Trigonal HfVN2 from first principles

This crystal was derived from HfMoN2 (P-3m1; itself made from MoN by substitution) by replacing Mo by V.

We optimised the atoms and lattice with plane-wave PBE in GPAW, keeping the symmetry. We then ran r2SCAN (VASP) and AM05 (VASP) on the result. For comparison we relaxed it with the machine-learned potential PET-OMat-S.

Computing times, on virtual CPUs of a shared server
Method | k-points | One run
PBE (GPAW) | 15×15×7 | 3.2 min on 4 CPUs
AM05 (VASP) | 15×15×7 | not given
r2SCAN (VASP) | 15×15×7 | not given
PET-OMat-S | n/a | under 1 s on 1 CPU
One run is the wall time to compute the 4-atom cell from scratch, at fixed geometry with those k-points, plus any analysis of its bands, orbitals and charges, which differs between methods.

A machine-learned potential finds that this structure, once disturbed, distorts and gains at least 6 meV per atom. The Fermi velocity is from interpolated bands, which at times puts it 10 to 20% too low. The density of states is a broadened average over interpolated bands, and can be 20% or more from the value at the Fermi level itself. Bulk HfVN2 was computed with parallel spins. At its relaxed geometry under PBE, the lower of two antiparallel starts ends within 15 meV per magnetic atom, so the true order is left open.

The crystal is trigonal (P-3m1). Its primitive cell in POSCAR format:
HfVN2
1.0
3.0123 0 0
-1.5061 2.6087 0
0 0 5.4516
N V Hf
2 1 1
Direct
0.6667 0.3333 0.2664
0.3333 0.6667 0.7336
0 0 0.5
0 0 0

Property | PBE | PET-OMat-S | r2SCAN | AM05
Formation energy (eV/atom) | −1.034 | −1.151 | n/a | n/a
Spin moment per atom (μB) | 0.30 | n/a | 0.41 | 0.24
Volume per atom (Å³) | 10.71 | 10.66 | n/a | n/a
Bulk modulus (GPa) | n/a | 233 | n/a | n/a
Density of states at E_F (states/eV per atom) | 0.46 | n/a | 0.36 | 0.62
Mean Fermi velocity (10⁵ m/s) | 3.3 | n/a | 3.9 | 2.8

It has no band gap in PBE, and the states at the Fermi level are mainly V d.

At 0 K, PET-OMat-S finds it unstable, with imaginary vibration in a supercell of 32 atoms (down to 140i cm⁻¹).